Relaxed structures: BaMg

In BaMg, every Mg atom was replaced by Al, Ca or Sr. Each began in the structure of BaMg, and the atoms and the lattice relaxed within its symmetry.

BaMg (Pm-3m), relaxed in r2SCAN (VASP):
{"group": "Pm-3m", "cell": {"a": 4.371}, "sites": [["Ba", "1a", 0, 0, 0], ["Mg", "1b", 0.5, 0.5, 0.5]]}

BaMg (Pm-3m), relaxed in PBEsol (VASP):
{"group": "Pm-3m", "cell": {"a": 4.28}, "sites": [["Ba", "1a", 0, 0, 0], ["Mg", "1b", 0.5, 0.5, 0.5]]}

BaMg (Pm-3m), relaxed in LDA (ABINIT):
{"group": "Pm-3m", "cell": {"a": 4.222}, "sites": [["Ba", "1a", 0, 0, 0], ["Mg", "1b", 0.5, 0.5, 0.5]]}

BaMg (Pm-3m), relaxed in MS-PBEl (VASP):
{"group": "Pm-3m", "cell": {"a": 4.393}, "sites": [["Ba", "1a", 0, 0, 0], ["Mg", "1b", 0.5, 0.5, 0.5]]}

BaMg (Pm-3m), relaxed in SCAN (VASP):
{"group": "Pm-3m", "cell": {"a": 4.349}, "sites": [["Ba", "1a", 0, 0, 0], ["Mg", "1b", 0.5, 0.5, 0.5]]}

BaMg (Pm-3m), relaxed in HSE06 (VASP):
{"group": "Pm-3m", "cell": {"a": 4.372}, "sites": [["Ba", "1a", 0, 0, 0], ["Mg", "1b", 0.5, 0.5, 0.5]]}

BaAl (Pm-3m), unstable to distortion according to a learned potential, relaxed in r2SCAN (VASP):
{"group": "Pm-3m", "cell": {"a": 4.163}, "sites": [["Al", "1b", 0.5, 0.5, 0.5], ["Ba", "1a", 0, 0, 0]]}

BaAl (Pm-3m), unstable to distortion according to a learned potential, relaxed in PBEsol (VASP):
{"group": "Pm-3m", "cell": {"a": 4.058}, "sites": [["Al", "1b", 0.5, 0.5, 0.5], ["Ba", "1a", 0, 0, 0]]}

BaAl (Pm-3m), unstable to distortion according to a learned potential, relaxed in LDA (ABINIT):
{"group": "Pm-3m", "cell": {"a": 4.019}, "sites": [["Al", "1b", 0.5, 0.5, 0.5], ["Ba", "1a", 0, 0, 0]]}

BaAl (Pm-3m), unstable to distortion according to a learned potential, relaxed in MS-PBEl (VASP):
{"group": "Pm-3m", "cell": {"a": 4.171}, "sites": [["Al", "1b", 0.5, 0.5, 0.5], ["Ba", "1a", 0, 0, 0]]}

BaAl (Pm-3m), unstable to distortion according to a learned potential, relaxed in SCAN (VASP):
{"group": "Pm-3m", "cell": {"a": 4.153}, "sites": [["Al", "1b", 0.5, 0.5, 0.5], ["Ba", "1a", 0, 0, 0]]}

BaCa (Pm-3m), relaxed in r2SCAN (VASP):
{"group": "Pm-3m", "cell": {"a": 4.78}, "sites": [["Ba", "1a", 0, 0, 0], ["Ca", "1b", 0.5, 0.5, 0.5]]}

BaCa (Pm-3m), relaxed in LDA (ABINIT):
{"group": "Pm-3m", "cell": {"a": 4.521}, "sites": [["Ba", "1a", 0, 0, 0], ["Ca", "1b", 0.5, 0.5, 0.5]]}

BaCa (Pm-3m), relaxed in MS-PBEl (VASP):
{"group": "Pm-3m", "cell": {"a": 4.835}, "sites": [["Ba", "1a", 0, 0, 0], ["Ca", "1b", 0.5, 0.5, 0.5]]}

BaCa (Pm-3m), relaxed in SCAN (VASP):
{"group": "Pm-3m", "cell": {"a": 4.785}, "sites": [["Ba", "1a", 0, 0, 0], ["Ca", "1b", 0.5, 0.5, 0.5]]}

BaSr (Pm-3m), relaxed in r2SCAN (VASP):
{"group": "Pm-3m", "cell": {"a": 4.948}, "sites": [["Ba", "1a", 0, 0, 0], ["Sr", "1b", 0.5, 0.5, 0.5]]}

BaSr (Pm-3m), relaxed in MS-PBEl (VASP):
{"group": "Pm-3m", "cell": {"a": 5.022}, "sites": [["Ba", "1a", 0, 0, 0], ["Sr", "1b", 0.5, 0.5, 0.5]]}

BaSr (Pm-3m), relaxed in SCAN (VASP):
{"group": "Pm-3m", "cell": {"a": 4.93}, "sites": [["Ba", "1a", 0, 0, 0], ["Sr", "1b", 0.5, 0.5, 0.5]]}

BaSr (Pm-3m), relaxed in HSE06 (VASP):
{"group": "Pm-3m", "cell": {"a": 4.988}, "sites": [["Ba", "1a", 0, 0, 0], ["Sr", "1b", 0.5, 0.5, 0.5]]}

BaAl (Pm-3m), held on the lattice of BaMg, relaxed in r2SCAN (VASP):
{"group": "Pm-3m", "cell": {"a": 4.371}, "sites": [["Al", "1b", 0.5, 0.5, 0.5], ["Ba", "1a", 0, 0, 0]]}

BaAl (Pm-3m), held on the lattice of BaMg, relaxed in PBEsol (VASP):
{"group": "Pm-3m", "cell": {"a": 4.28}, "sites": [["Al", "1b", 0.5, 0.5, 0.5], ["Ba", "1a", 0, 0, 0]]}

BaAl (Pm-3m), held on the lattice of BaMg, relaxed in LDA (ABINIT):
{"group": "Pm-3m", "cell": {"a": 4.222}, "sites": [["Al", "1b", 0.5, 0.5, 0.5], ["Ba", "1a", 0, 0, 0]]}

BaAl (Pm-3m), held on the lattice of BaMg, relaxed in MS-PBEl (VASP):
{"group": "Pm-3m", "cell": {"a": 4.393}, "sites": [["Al", "1b", 0.5, 0.5, 0.5], ["Ba", "1a", 0, 0, 0]]}

BaAl (Pm-3m), held on the lattice of BaMg, relaxed in SCAN (VASP):
{"group": "Pm-3m", "cell": {"a": 4.35}, "sites": [["Al", "1b", 0.5, 0.5, 0.5], ["Ba", "1a", 0, 0, 0]]}
